Relaxed structures: Co2NiSi3P6

Biaxial strain was applied to Co2NiSi3P6 in the (010) plane. Positive strain is tensile. Indices refer to the conventional cell of the ordered crystal (C2). On the tetragonal axes of the simpler crystal in which Co and Ni aren't told apart, (010) is of the type {110}. The atoms and the rest of the lattice relaxed, so that the only stress is the imposed one.

Co2NiSi3P6 (C2), relaxed in OFR2 (VASP):
{"group": "C2", "cell": {"a": 11.805, "b": 4.95, "c": 7.296, "beta": 112.32}, "sites": [["Co", "4c", 0.1684, 0.1672, 0.3384], ["Ni", "2a", 0, 0.665, 0], ["P", "4c", 0.0065, 0.9204, 0.2469], ["P", "4c", 0.1631, 0.412, 0.0919], ["P", "4c", 0.1715, 0.4179, 0.5796], ["Si", "2b", 0, 0.6705, 0.5], ["Si", "4c", "1/6", 0.1647, 0.8347]]}

Co2NiSi3P6 (C2), -2.4% biaxial strain in the (010) plane, relaxed in r2SCAN (our DFT code):
{"group": "C2", "cell": {"a": 11.517, "b": 5.129, "c": 7.131, "beta": 112.06}, "sites": [["Co", "4c", 0.1679, 0.1668, 0.3366], ["Ni", "2a", 0, 0.6658, 0], ["P", "4c", 0.0066, 0.9202, 0.2459], ["P", "4c", 0.1622, 0.4125, 0.091], ["P", "4c", 0.1724, 0.4175, 0.5777], ["Si", "2b", 0, 0.67, 0.5], ["Si", "4c", 0.167, 0.1651, 0.8338]]}

Co2NiSi3P6 (C2), -2.4% biaxial strain in the (010) plane, relaxed in PBEsol (our DFT code):
{"group": "C2", "cell": {"a": 11.52, "b": 5.106, "c": 7.112, "beta": 112.52}, "sites": [["Co", "4c", 0.1694, 0.1676, 0.34], ["Ni", "2a", 0, 0.6639, 0], ["P", "4c", 0.0085, 0.9212, 0.2451], ["P", "4c", 0.1622, 0.4112, 0.0937], ["P", "4c", 0.172, 0.4179, 0.5794], ["Si", "2b", 0, 0.6723, 0.5], ["Si", "4c", 0.1665, 0.1639, 0.8352]]}

Co2NiSi3P6 (C2), -2.4% biaxial strain in the (010) plane, relaxed in HSE06 (our DFT code):
{"group": "C2", "cell": {"a": 11.696, "b": 5.058, "c": 7.176, "beta": 115.82}, "sites": [["Co", "4c", 0.1482, 0.1594, 0.2965], ["Ni", "2a", 0, 0.6982, 0], ["P", "4c", 0.0057, 0.9053, 0.7419], ["P", "4c", 0.1612, 0.4289, 0.0726], ["P", "4c", 0.1825, 0.4099, 0.5626], ["Si", "2b", 0, 0.6354, 0.5], ["Si", "4c", 0.17, 0.1796, 0.8227]]}

Co2NiSi3P6 (C2), -1.2% biaxial strain in the (010) plane, relaxed in r2SCAN (our DFT code):
{"group": "C2", "cell": {"a": 11.659, "b": 5.049, "c": 7.219, "beta": 112.06}, "sites": [["Co", "4c", 0.1677, 0.1667, 0.3367], ["Ni", "2a", 0, 0.666, 0], ["P", "4c", 0.0061, 0.9201, 0.2465], ["P", "4c", 0.1626, 0.4125, 0.0909], ["P", "4c", 0.1721, 0.4177, 0.5781], ["Si", "2b", 0, 0.6698, 0.5], ["Si", "4c", 0.167, 0.1652, 0.8339]]}

Co2NiSi3P6 (C2), -1.2% biaxial strain in the (010) plane, relaxed in PBEsol (our DFT code):
{"group": "C2", "cell": {"a": 11.662, "b": 5.02, "c": 7.2, "beta": 112.52}, "sites": [["Co", "4c", 0.1694, 0.1677, 0.3403], ["Ni", "2a", 0, 0.6637, 0], ["P", "4c", 0.0082, 0.9212, 0.2458], ["P", "4c", 0.1627, 0.4112, 0.0937], ["P", "4c", 0.1716, 0.418, 0.5801], ["Si", "2b", 0, 0.6722, 0.5], ["Si", "4c", 0.1664, 0.1639, 0.8354]]}

Co2NiSi3P6 (C2), -1.2% biaxial strain in the (010) plane, relaxed in HSE06 (our DFT code):
{"group": "C2", "cell": {"a": 11.84, "b": 4.988, "c": 7.264, "beta": 115.82}, "sites": [["Co", "4c", 0.1489, 0.1599, 0.2977], ["Ni", "2a", 0, 0.6964, 0], ["P", "4c", 0.0057, 0.9053, 0.7432], ["P", "4c", 0.1618, 0.4283, 0.073], ["P", "4c", 0.1813, 0.4102, 0.5635], ["Si", "2b", 0, 0.6376, 0.5], ["Si", "4c", 0.1698, 0.1792, 0.823]]}

Co2NiSi3P6 (C2), +1.2% biaxial strain in the (010) plane, relaxed in r2SCAN (our DFT code):
{"group": "C2", "cell": {"a": 11.942, "b": 4.894, "c": 7.394, "beta": 112.06}, "sites": [["Co", "4c", 0.1678, 0.1668, 0.3373], ["Ni", "2a", 0, 0.6661, 0], ["P", "4c", 0.0055, 0.92, 0.2476], ["P", "4c", 0.1634, 0.4123, 0.0909], ["P", "4c", 0.1715, 0.4179, 0.5794], ["Si", "2b", 0, 0.6696, 0.5], ["Si", "4c", 0.1669, 0.1652, 0.8343]]}

Co2NiSi3P6 (C2), +1.2% biaxial strain in the (010) plane, relaxed in PBEsol (our DFT code):
{"group": "C2", "cell": {"a": 11.945, "b": 4.853, "c": 7.375, "beta": 112.52}, "sites": [["Co", "4c", 0.1704, 0.169, 0.3425], ["Ni", "2a", 0, 0.6618, 0], ["P", "4c", 0.0087, 0.9213, 0.247], ["P", "4c", 0.1641, 0.4108, 0.0947], ["P", "4c", 0.1707, 0.4183, 0.5827], ["Si", "2b", 0, 0.6732, 0.5], ["Si", "4c", 0.1656, 0.1631, 0.8365]]}

Co2NiSi3P6 (C2), +1.2% biaxial strain in the (010) plane, relaxed in HSE06 (our DFT code):
{"group": "C2", "cell": {"a": 12.128, "b": 4.85, "c": 7.441, "beta": 115.82}, "sites": [["Co", "4c", 0.1502, 0.1602, 0.3001], ["Ni", "2a", 0, 0.6931, 0], ["P", "4c", 0.0059, 0.9061, 0.7453], ["P", "4c", 0.1627, 0.4272, 0.074], ["P", "4c", 0.179, 0.4109, 0.5657], ["Si", "2b", 0, 0.6412, 0.5], ["Si", "4c", 0.1699, 0.1786, 0.8241]]}

Co2NiSi3P6 (C2), +2.4% biaxial strain in the (010) plane, relaxed in r2SCAN (our DFT code):
{"group": "C2", "cell": {"a": 12.084, "b": 4.822, "c": 7.482, "beta": 112.06}, "sites": [["Co", "4c", 0.1681, 0.1672, 0.3379], ["Ni", "2a", 0, 0.6657, 0], ["P", "4c", 0.0056, 0.9201, 0.2481], ["P", "4c", 0.1639, 0.412, 0.0911], ["P", "4c", 0.1711, 0.418, 0.5803], ["Si", "2b", 0, 0.6698, 0.5], ["Si", "4c", 0.1667, 0.1649, 0.8346]]}

Co2NiSi3P6 (C2), +2.4% biaxial strain in the (010) plane, relaxed in PBEsol (our DFT code):
{"group": "C2", "cell": {"a": 12.087, "b": 4.776, "c": 7.462, "beta": 112.52}, "sites": [["Co", "4c", 0.1707, 0.1696, 0.3431], ["Ni", "2a", 0, 0.661, 0], ["P", "4c", 0.0089, 0.9214, 0.2475], ["P", "4c", 0.1646, 0.4106, 0.0949], ["P", "4c", 0.1704, 0.4184, 0.5835], ["Si", "2b", 0, 0.6733, 0.5], ["Si", "4c", 0.1652, 0.1629, 0.8368]]}

Co2NiSi3P6 (C2), +2.4% biaxial strain in the (010) plane, relaxed in LDA (VASP):
{"group": "C2", "cell": {"a": 11.998, "b": 4.762, "c": 7.415, "beta": 112.15}, "sites": [["Co", "4c", 0.1698, 0.1683, 0.3413], ["Ni", "2a", 0, 0.6626, 0], ["P", "4c", 0.0083, 0.9212, 0.247], ["P", "4c", 0.1637, 0.4112, 0.0944], ["P", "4c", 0.1712, 0.4184, 0.5817], ["Si", "2b", 0, 0.6719, 0.5], ["Si", "4c", 0.1658, 0.1636, 0.8362]]}

Co2NiSi3P6 (C2), +2.4% biaxial strain in the (010) plane, relaxed in OFR2 (VASP):
{"group": "C2", "cell": {"a": 12.088, "b": 4.796, "c": 7.476, "beta": 112.33}, "sites": [["Co", "4c", 0.1688, 0.1678, 0.3392], ["Ni", "2a", 0, 0.6647, 0], ["P", "4c", 0.0065, 0.9204, 0.2479], ["P", "4c", 0.164, 0.4117, 0.0921], ["P", "4c", 0.171, 0.4179, 0.581], ["Si", "2b", 0, 0.6706, 0.5], ["Si", "4c", 0.1663, 0.1645, 0.8352]]}

Co2NiSi3P6 (C2), +2.4% biaxial strain in the (010) plane, relaxed in HSE06 (our DFT code):
{"group": "C2", "cell": {"a": 12.272, "b": 4.783, "c": 7.529, "beta": 115.82}, "sites": [["Co", "4c", 0.151, 0.1599, 0.3014], ["Ni", "2a", 0, 0.6916, 0], ["P", "4c", 0.006, 0.9067, 0.7462], ["P", "4c", 0.1631, 0.4264, 0.0743], ["P", "4c", 0.1779, 0.4112, 0.5664], ["Si", "2b", 0, 0.6431, 0.5], ["Si", "4c", 0.17, 0.1783, 0.8245]]}

Co2NiSi3P6 (C2), +2.4% biaxial strain in the (010) plane, other dimensions held, relaxed in r2SCAN (our DFT code):
{"group": "C2", "cell": {"a": 12.084, "b": 4.969, "c": 7.482, "beta": 112.06}, "sites": [["Co", "4c", 0.1676, 0.1667, 0.3366], ["Ni", "2a", 0, 0.6664, 0], ["P", "4c", 0.0053, 0.9201, 0.2479], ["P", "4c", 0.1634, 0.4122, 0.0905], ["P", "4c", 0.1717, 0.4178, 0.5788], ["Si", "2b", 0, 0.6694, 0.5], ["Si", "4c", 0.167, 0.1653, 0.8339]]}

Co2NiSi3P6 (C2), +2.4% biaxial strain in the (010) plane, other dimensions held, relaxed in PBEsol (our DFT code):
{"group": "C2", "cell": {"a": 12.087, "b": 4.935, "c": 7.462, "beta": 112.52}, "sites": [["Co", "4c", 0.1686, 0.1674, 0.3387], ["Ni", "2a", 0, 0.6649, 0], ["P", "4c", 0.0071, 0.921, 0.2474], ["P", "4c", 0.1633, 0.4113, 0.0926], ["P", "4c", 0.1717, 0.4179, 0.5797], ["Si", "2b", 0, 0.6704, 0.5], ["Si", "4c", 0.1665, 0.1646, 0.8348]]}

Co2NiSi3P6 (C2), +2.4% biaxial strain in the (010) plane, other dimensions held, relaxed in HSE06 (our DFT code):
{"group": "C2", "cell": {"a": 12.272, "b": 4.916, "c": 7.529, "beta": 115.82}, "sites": [["Co", "4c", 0.1515, 0.1614, 0.3027], ["Ni", "2a", 0, 0.6882, 0], ["P", "4c", 0.005, 0.9069, 0.7461], ["P", "4c", 0.1637, 0.4261, 0.0754], ["P", "4c", 0.1777, 0.4116, 0.5678], ["Si", "2b", 0, 0.6465, 0.5], ["Si", "4c", 0.1695, 0.1767, 0.8256]]}
